Computed properties of In5BAs6 (Pm)

The starting structure is that of InAs (F-43m), with 1/6 of the In replaced by B in one ordered arrangement.

Method
r2SCAN: meta-GGA DFT (VASP), gave the structure
PBEsol: plane-wave DFT (GPAW), relaxed for itself
TASK: meta-GGA DFT (VASP), at the r2SCAN geometry

Computing times, on virtual CPUs of a shared Intel Xeon server
Method | k-points | One run
r2SCAN (VASP) | 3×6×3 | not given
PBEsol (GPAW) | 3×6×3 | 3.2 min on 2 CPUs
r2SCAN+rVV10 (VASP) | 3×6×3 | not given
TASK (VASP) | 3×6×3 | not given
One run is the wall time to compute the 12-atom cell from scratch, at fixed geometry with those k-points, plus any analysis of its bands, orbitals and charges, which differs between methods.

A machine-learned potential finds that this structure, once disturbed, distorts and gains at least 10 meV per atom. Optical values are for the mean permittivity over polarisations, from direct transitions, broadened by 0.1 eV or more, and lack excitons, local fields and phonons. They have a k-mesh of their own, which can leave them a few per cent off. The onset of absorption is not the band gap. In tests on known crystals, it was typically 23% too low in PBEsol and 8% too low in r2SCAN. TASK is a meta-GGA for band gaps, whose exchange depends strongly on the kinetic energy density, with LDA correlation.

Structure
data_In5BAs6
_symmetry_space_group_name_H-M 'Pm'
_symmetry_Int_Tables_number 6
_cell_length_a 7.246
_cell_length_b 4.17
_cell_length_c 10.23
_cell_angle_alpha 90
_cell_angle_beta 90.56
_cell_angle_gamma 90
loop_
_atom_site_label
_atom_site_fract_x
_atom_site_fract_y
_atom_site_fract_z
B1 0.1557 0.5 0.4222
As1 0.0113 0 0.9843
As2 0.5009 0.5 0.0125
As3 0.2937 0 0.3586
As4 0.1647 0.5 0.6263
As5 0.8805 0.5 0.3434
As6 0.6586 0 0.6689
In1 0.8495 0.5 0.0834
In2 0.3283 0 0.1032
In3 0.0038 0 0.729
In4 0.6663 0 0.4147
In5 0.4867 0.5 0.7535

Properties
Method | Band gap (eV) | Formation energy (eV/atom) | Volume per atom (Å³) | Onset of strong absorption (10 per μm), in eV
r2SCAN | 0.00 | −0.190 | 25.76 | n/a
PBEsol | 0.00 | −0.032 | 25.30 | n/a
TASK | 0.15 | n/a | n/a | 1.94

It has no band gap in r2SCAN. The tight-binding model GFN1-xTB has no result, as it relaxes the parent to another structure.

Stability
At 0 K, PBEsol finds no imaginary vibration at the zone centre.